Relaxed structures: MgCdZn4O6

One point defect at a time was put into MgCdZn4O6: O vacancy (site 4 of 6); O vacancy (site 5 of 6); O vacancy (site 6 of 6). The perfect cell has 24 atoms. Its lattice was held, and the atoms relaxed.

MgCdZn4O6 (Pm), relaxed in HSE06:
{"group": "Pm", "cell": {"a": 5.687, "b": 3.281, "c": 8.083, "beta": 90.1}, "sites": [["Cd", "1b", 0.8337, 0.5, 0.6614], ["Mg", "1a", 0.662, 0, 0.322], ["O", "1a", 0.0228, 0, 0.7689], ["O", "1a", 0.3367, 0, 0.4188], ["O", "1a", 0.664, 0, 0.0781], ["O", "1b", 0.1705, 0.5, 0.0908], ["O", "1b", 0.4793, 0.5, 0.755], ["O", "1b", 0.8286, 0.5, 0.3926], ["Zn", "1a", 0.0036, 0, 0.0108], ["Zn", "1a", 0.3334, 0, 0.6674], ["Zn", "1b", 0.169, 0.5, 0.3353], ["Zn", "1b", 0.4962, 0.5, 0.9989]]}

MgCdZn4O6 (Pm), relaxed in PBEsol:
{"group": "Pm", "cell": {"a": 5.66, "b": 3.269, "c": 8.056, "beta": 90.16}, "sites": [["Cd", "1b", 0.8341, 0.5, 0.6613], ["Mg", "1a", 0.6613, 0, 0.3218], ["O", "1a", 0.0245, 0, 0.7705], ["O", "1a", 0.3351, 0, 0.4191], ["O", "1a", 0.664, 0, 0.0764], ["O", "1b", 0.1711, 0.5, 0.0912], ["O", "1b", 0.4779, 0.5, 0.755], ["O", "1b", 0.8293, 0.5, 0.3921], ["Zn", "1a", 0.004, 0, 0.0118], ["Zn", "1a", 0.3337, 0, 0.6664], ["Zn", "1b", 0.1687, 0.5, 0.336], ["Zn", "1b", 0.4963, 0.5, 0.9982]]}

MgCdZn4O6 (Pm), relaxed in r2SCAN+D3(BJ)-ATM:
{"group": "Pm", "cell": {"a": 5.653, "b": 3.262, "c": 8.051, "beta": 90.09}, "sites": [["Cd", "1b", 0.8349, 0.5, 0.6609], ["Mg", "1a", 0.6607, 0, 0.3211], ["O", "1a", 0.0253, 0, 0.7711], ["O", "1a", 0.3358, 0, 0.4191], ["O", "1a", 0.6635, 0, 0.077], ["O", "1b", 0.171, 0.5, 0.0916], ["O", "1b", 0.4783, 0.5, 0.7551], ["O", "1b", 0.8281, 0.5, 0.391], ["Zn", "1a", 0.0037, 0, 0.0122], ["Zn", "1a", 0.3342, 0, 0.6667], ["Zn", "1b", 0.1686, 0.5, 0.3359], ["Zn", "1b", 0.4958, 0.5, 0.9982]]}

A neutral O vacancy (site 4 of 6) in MgCdZn4O6 (Pm), 24-atom cell, relaxed in HSE06:
23
Lattice="-5.6868 3.2808 0.0049 5.6868 3.2808 -0.0049 0.0069 -3.2808 -8.0833" pbc="T T T"
Zn -2.791 -1.656 -8.057
Zn -2.791 1.656 -8.057
O -0.063 0 -6.142
O 2.957 1.623 -6.076
O -2.73 1.657 -6.071
Cd -4.91 1.382 -5.486
Cd 0.777 1.899 -5.491
Zn -1.881 0 -5.364
Zn 3.716 0 -5.32
O -1.901 0 -3.352
O -1.899 3.281 -3.333
O -4.717 1.639 -3.242
O 0.97 1.642 -3.247
Zn -0.926 1.629 -2.692
Mg -3.789 3.281 -2.661
Zn -0.926 4.932 -2.692
Mg 1.908 3.281 -2.649
O -0.912 1.618 -0.672
O 1.933 3.281 -0.653
O -0.912 4.944 -0.672
O -3.735 3.281 -0.648
Zn -5.629 3.281 -0.056
Zn 0.027 3.281 -0.031

A neutral O vacancy (site 4 of 6) in MgCdZn4O6 (Pm), 24-atom cell, relaxed in PBEsol:
23
Lattice="-5.6604 3.2691 0.008 5.6604 3.2691 -0.008 0.0114 -3.2691 -8.0562" pbc="T T T"
Zn 2.887 1.618 -8.031
Zn -2.773 1.651 -8.023
O -0.068 0 -6.128
O 2.944 1.614 -6.052
O -2.717 1.655 -6.044
Cd -4.9 1.366 -5.482
Cd 0.76 1.903 -5.49
Zn -1.877 0 -5.339
Zn -1.917 3.269 -5.304
O -1.884 0 -3.341
O 0.961 1.638 -3.258
O -1.873 3.269 -3.323
O -4.7 1.631 -3.25
Zn -0.916 1.62 -2.68
Mg -3.77 3.269 -2.657
Zn -0.916 4.918 -2.68
Mg 1.899 3.269 -2.645
O -0.906 1.606 -0.664
O -0.906 4.932 -0.664
O -3.717 3.269 -0.634
O 1.922 3.269 -0.645
Zn -5.6 3.269 -0.001
Zn 0.022 3.269 -0.037

A neutral O vacancy (site 4 of 6) in MgCdZn4O6 (Pm), 24-atom cell, relaxed in r2SCAN:
23
Lattice="-5.6679 3.2699 0.0041 5.6679 3.2699 -0.0041 0.0058 -3.2699 -8.0683" pbc="T T T"
Zn -2.78 -1.651 -8.039
Zn -2.78 1.651 -8.039
O -0.075 0 -6.14
O 2.945 1.615 -6.062
O -2.722 1.655 -6.058
Cd -4.911 1.366 -5.491
Cd 0.757 1.904 -5.495
Zn -1.883 0 -5.35
Zn 3.728 0 -5.312
O -1.893 0 -3.347
O -1.884 3.27 -3.326
O -4.703 1.633 -3.245
O 0.965 1.637 -3.25
Zn -0.92 1.621 -2.684
Mg -3.775 3.27 -2.659
Zn -0.92 4.919 -2.684
Mg 1.902 3.27 -2.644
O -0.907 1.607 -0.668
O -0.907 4.933 -0.668
O -3.721 3.27 -0.643
O 1.926 3.27 -0.65
Zn -5.606 3.27 -0.02
Zn 0.024 3.27 -0.039

A neutral O vacancy (site 4 of 6) in MgCdZn4O6 (Pm), 24-atom cell, relaxed in r2SCAN+D3(BJ)-ATM:
23
Lattice="-5.6532 3.2619 0.0047 5.6532 3.2619 -0.0047 0.0066 -3.2619 -8.0509" pbc="T T T"
Zn -2.773 -1.647 -8.022
Zn -2.773 1.647 -8.022
O -0.075 0 -6.127
O 2.936 1.609 -6.049
O -2.717 1.653 -6.044
Cd -4.9 1.362 -5.481
Cd 0.753 1.9 -5.485
Zn -1.88 0 -5.337
Zn -1.923 3.262 -5.3
O -1.888 0 -3.339
O -1.877 3.262 -3.319
O -4.689 1.629 -3.241
O 0.964 1.633 -3.246
Zn -0.917 1.616 -2.676
Mg -3.765 3.262 -2.654
Zn -0.917 4.908 -2.676
Mg 1.897 3.262 -2.639
O -0.904 1.601 -0.666
O 1.92 3.262 -0.65
O -0.904 4.922 -0.666
O -3.712 3.262 -0.642
Zn -5.592 3.262 -0.006
Zn 0.023 3.262 -0.04

A neutral O vacancy (site 5 of 6) in MgCdZn4O6 (Pm), 24-atom cell, relaxed in HSE06:
23
Lattice="-5.6868 3.2808 0.0049 5.6868 3.2808 -0.0049 0.0069 -3.2808 -8.0833" pbc="T T T"
Zn -2.806 -1.629 -8.046
Zn -2.806 1.629 -8.046
O -0.122 0 -6.224
O -0.113 3.281 -6.246
O -2.68 1.608 -6.069
O 3.007 1.673 -6.074
Cd -4.719 1.636 -5.362
Cd 0.968 1.645 -5.367
Zn -1.869 3.281 -5.392
Zn -1.825 0 -5.232
O -1.873 3.281 -3.382
O 0.984 1.628 -3.178
O -4.703 1.653 -3.173
Zn -0.993 1.53 -2.788
Zn 4.694 1.751 -2.793
Mg -3.726 3.281 -2.599
Mg 1.768 3.281 -2.527
O -0.988 1.629 -0.794
O -0.988 4.933 -0.794
O -3.77 3.281 -0.627
O 1.893 3.281 -0.588
Zn -0.024 0 -0.119
Zn -0.076 3.281 -0.092

A neutral O vacancy (site 5 of 6) in MgCdZn4O6 (Pm), 24-atom cell, relaxed in PBEsol:
23
Lattice="-5.6604 3.2691 0.008 5.6604 3.2691 -0.008 0.0114 -3.2691 -8.0562" pbc="T T T"
Zn -2.787 -1.619 -8
Zn -2.787 1.619 -8
O -0.137 0 -6.213
O -0.121 3.269 -6.247
O -2.646 1.587 -6.03
O 3.014 1.682 -6.038
Cd 0.967 1.64 -5.358
Zn -1.859 3.269 -5.367
Cd -4.694 1.629 -5.35
Zn -1.798 0 -5.147
O -1.843 3.269 -3.374
O 0.975 1.618 -3.17
O -4.685 1.652 -3.162
Zn -0.991 1.499 -2.807
Zn 4.669 1.77 -2.815
Mg -3.694 3.269 -2.589
Mg 1.77 3.269 -2.512
O -0.994 1.62 -0.813
O -0.994 4.918 -0.813
O -3.753 3.269 -0.61
O 1.883 3.269 -0.559
Zn -0.029 0 -0.137
Zn -0.091 3.269 -0.103

A neutral O vacancy (site 5 of 6) in MgCdZn4O6 (Pm), 24-atom cell, relaxed in r2SCAN:
23
Lattice="-5.6679 3.2699 0.0041 5.6679 3.2699 -0.0041 0.0058 -3.2699 -8.0683" pbc="T T T"
Zn -2.792 -1.62 -8.014
Zn -2.792 1.62 -8.014
O -0.127 3.27 -6.26
O -0.144 0 -6.226
O -2.653 1.588 -6.044
O 3.015 1.682 -6.048
Cd -4.704 1.63 -5.362
Cd 0.964 1.64 -5.366
Zn -1.864 3.27 -5.379
Zn -1.804 0 -5.158
O -1.851 3.27 -3.379
O 0.98 1.618 -3.168
O -4.688 1.652 -3.164
Zn -0.997 1.493 -2.81
Zn 4.671 1.777 -2.814
Mg -3.699 3.27 -2.592
Mg 1.752 3.27 -2.505
O -0.994 1.62 -0.816
O -0.994 4.919 -0.816
O -3.755 3.27 -0.618
O 1.885 3.27 -0.563
Zn -0.027 0 -0.138
Zn -0.094 3.27 -0.103

A neutral O vacancy (site 5 of 6) in MgCdZn4O6 (Pm), 24-atom cell, relaxed in r2SCAN+D3(BJ)-ATM:
23
Lattice="-5.6532 3.2619 0.0047 5.6532 3.2619 -0.0047 0.0066 -3.2619 -8.0509" pbc="T T T"
Zn -2.783 -1.615 -7.994
Zn -2.783 1.615 -7.994
O -0.147 0 -6.214
O -0.127 3.262 -6.25
O -2.644 1.581 -6.027
O 3.009 1.681 -6.032
Cd 0.96 1.636 -5.354
Zn -1.86 3.262 -5.366
Cd -4.693 1.626 -5.349
Zn -1.797 0 -5.134
O -1.842 3.262 -3.371
O -4.674 1.649 -3.156
O 0.979 1.613 -3.16
Zn -0.997 1.482 -2.809
Zn 4.656 1.78 -2.814
Mg -3.685 3.262 -2.585
Mg 1.751 3.262 -2.499
O -0.993 1.616 -0.819
O -0.993 4.908 -0.819
O -3.744 3.262 -0.616
O 1.88 3.262 -0.559
Zn -0.027 0 -0.142
Zn -0.096 3.262 -0.106

A neutral O vacancy (site 6 of 6) in MgCdZn4O6 (Pm), 24-atom cell, relaxed in HSE06:
23
Lattice="-5.6868 3.2808 0.0049 5.6868 3.2808 -0.0049 0.0069 -3.2808 -8.0833" pbc="T T T"
Zn 2.823 -1.64 -8.071
Zn 2.843 1.64 -8.069
O -0.125 -0.059 -6.163
O -0.125 3.339 -6.163
O 2.936 1.64 -6.095
Cd -4.322 1.64 -5.536
Zn -1.897 -0.012 -5.376
Zn 3.79 0.012 -5.381
Cd 0.904 1.64 -5.33
O -1.918 -0.004 -3.376
O -1.918 3.285 -3.376
O -4.706 1.64 -3.26
O 0.962 1.64 -3.158
Zn -0.969 1.64 -2.698
Zn 4.766 1.64 -2.739
Mg -3.786 3.27 -2.621
Mg 1.901 3.292 -2.626
O -1 1.64 -0.719
O -1.013 4.921 -0.702
O -3.809 3.281 -0.627
O 1.878 3.281 -0.631
Zn 5.63 3.29 -0.051
Zn -0.057 3.271 -0.046

A neutral O vacancy (site 6 of 6) in MgCdZn4O6 (Pm), 24-atom cell, relaxed in PBEsol:
23
Lattice="-5.6604 3.2691 0.008 5.6604 3.2691 -0.008 0.0114 -3.2691 -8.0562" pbc="T T T"
Zn -2.843 1.635 -7.988
Zn 2.833 1.635 -8.036
O -0.123 -0.072 -6.147
O 2.931 1.635 -6.073
O -0.123 3.341 -6.147
Cd -4.272 1.635 -5.523
Zn -1.897 0.01 -5.368
Zn 3.763 -0.01 -5.376
Cd 0.896 1.635 -5.313
O -1.901 -0.002 -3.374
O -1.901 3.271 -3.374
O -4.683 1.635 -3.262
O 0.955 1.635 -3.143
Zn -0.964 1.635 -2.697
Zn 4.747 1.635 -2.747
Mg -3.762 3.259 -2.604
Mg 1.898 3.28 -2.612
O -0.999 1.635 -0.72
O -1.015 4.904 -0.705
O -3.789 3.273 -0.602
O 1.871 3.265 -0.611
Zn -0.06 3.261 -0.051
Zn 5.601 3.277 -0.059

A neutral O vacancy (site 6 of 6) in MgCdZn4O6 (Pm), 24-atom cell, relaxed in r2SCAN:
23
Lattice="-5.6679 3.2699 0.0041 5.6679 3.2699 -0.0041 0.0058 -3.2699 -8.0683" pbc="T T T"
Zn -2.851 1.635 -8.015
Zn 2.832 1.635 -8.047
O -0.131 -0.071 -6.159
O -0.131 3.341 -6.159
O 2.929 1.635 -6.081
Cd -4.279 1.635 -5.54
Zn -1.902 0.004 -5.375
Zn 3.766 -0.004 -5.379
Cd 0.891 1.635 -5.315
O -1.91 -0.002 -3.377
O -1.91 3.272 -3.377
O -4.687 1.635 -3.261
O 0.958 1.635 -3.139
Zn -0.967 1.635 -2.697
Zn 4.752 1.635 -2.747
Mg -3.769 3.259 -2.608
Mg 1.899 3.281 -2.612
O -1.001 1.635 -0.721
O -1.015 4.905 -0.708
O -3.794 3.273 -0.614
O 1.874 3.267 -0.618
Zn -0.06 3.262 -0.052
Zn 5.608 3.278 -0.056

A neutral O vacancy (site 6 of 6) in MgCdZn4O6 (Pm), 24-atom cell, relaxed in r2SCAN+D3(BJ)-ATM:
23
Lattice="-5.6532 3.2619 0.0047 5.6532 3.2619 -0.0047 0.0066 -3.2619 -8.0509" pbc="T T T"
Zn -2.839 1.631 -7.984
Zn 2.826 1.631 -8.028
O -0.131 -0.072 -6.146
O 2.922 1.631 -6.067
O -0.131 3.334 -6.146
Cd -4.269 1.631 -5.526
Zn -1.903 0.014 -5.369
Zn 3.751 -0.014 -5.374
Cd 0.887 1.631 -5.301
O -1.906 -0.002 -3.374
O -1.906 3.263 -3.374
O -4.673 1.631 -3.255
O 0.958 1.631 -3.129
Zn -0.965 1.631 -2.692
Zn 4.739 1.631 -2.745
Mg -3.757 3.251 -2.599
Mg 1.897 3.272 -2.604
O -0.998 1.631 -0.721
O -1.012 4.893 -0.709
O -3.782 3.267 -0.609
O 1.871 3.257 -0.614
Zn -0.058 3.254 -0.054
Zn 5.595 3.27 -0.058
